Relaxed structures: GaAl3N4

Biaxial strain was applied to GaAl3N4 in the (001) plane. Positive strain is tensile. Indices refer to the conventional cell of the ordered crystal (C2/m). On the cubic axes of the simpler crystal in which Al and Ga aren't told apart, (001) is of the type {311}. The atoms and the rest of the lattice relaxed, so that the only stress is the imposed one.

GaAl3N4 (C2/m), -0.5% biaxial strain in the (001) plane, relaxed in r2SCAN (VASP):
{"group": "C2/m", "cell": {"a": 9.532, "b": 2.873, "c": 5.015, "beta": 99.75}, "sites": [["Al", "2d", 0, 0.5, 0.5], ["Al", "4i", 0.249, 0.5, 0.2507], ["Ga", "2a", 0, 0, 0], ["N", "4i", 0.1261, 0, 0.3808], ["N", "4i", 0.1293, 0.5, 0.8708]]}

GaAl3N4 (C2/m), -0.5% biaxial strain in the (001) plane, relaxed in PBEsol (Quantum ESPRESSO):
{"group": "C2/m", "cell": {"a": 9.556, "b": 2.881, "c": 5.028, "beta": 99.76}, "sites": [["Al", "2d", 0, 0.5, 0.5], ["Al", "4i", 0.2487, 0.5, 0.2505], ["Ga", "2a", 0, 0, 0], ["N", "4i", 0.1261, 0, 0.3807], ["N", "4i", 0.1291, 0.5, 0.871]]}

GaAl3N4 (C2/m), -1.5% biaxial strain in the (001) plane, relaxed in r2SCAN (VASP):
{"group": "C2/m", "cell": {"a": 9.436, "b": 2.844, "c": 5.039, "beta": 99.24}, "sites": [["Al", "2d", 0, 0.5, 0.5], ["Al", "4i", 0.2489, 0.5, 0.2511], ["Ga", "2a", 0, 0, 0], ["N", "4i", 0.1261, 0, 0.381], ["N", "4i", 0.1293, 0.5, 0.8707]]}

GaAl3N4 (C2/m), -1.5% biaxial strain in the (001) plane, relaxed in PBEsol (Quantum ESPRESSO):
{"group": "C2/m", "cell": {"a": 9.459, "b": 2.852, "c": 5.052, "beta": 99.26}, "sites": [["Al", "2d", 0, 0.5, 0.5], ["Al", "4i", 0.2487, 0.5, 0.2509], ["Ga", "2a", 0, 0, 0], ["N", "4i", 0.1261, 0, 0.381], ["N", "4i", 0.129, 0.5, 0.871]]}

GaAl3N4 (C2/m), -1.5% biaxial strain in the (001) plane, other dimensions held, relaxed in r2SCAN (VASP):
{"group": "C2/m", "cell": {"a": 9.436, "b": 2.844, "c": 5.002, "beta": 99.88}, "sites": [["Al", "2d", 0, 0.5, 0.5], ["Al", "4i", 0.2489, 0.5, 0.2508], ["Ga", "2a", 0, 0, 0], ["N", "4i", 0.1261, 0, 0.3809], ["N", "4i", 0.1293, 0.5, 0.8706]]}

GaAl3N4 (C2/m), -1.5% biaxial strain in the (001) plane, other dimensions held, relaxed in PBEsol (Quantum ESPRESSO):
{"group": "C2/m", "cell": {"a": 9.459, "b": 2.852, "c": 5.014, "beta": 99.87}, "sites": [["Al", "2d", 0, 0.5, 0.5], ["Al", "4i", 0.2487, 0.5, 0.2506], ["Ga", "2a", 0, 0, 0], ["N", "4i", 0.1261, 0, 0.3807], ["N", "4i", 0.1291, 0.5, 0.8708]]}
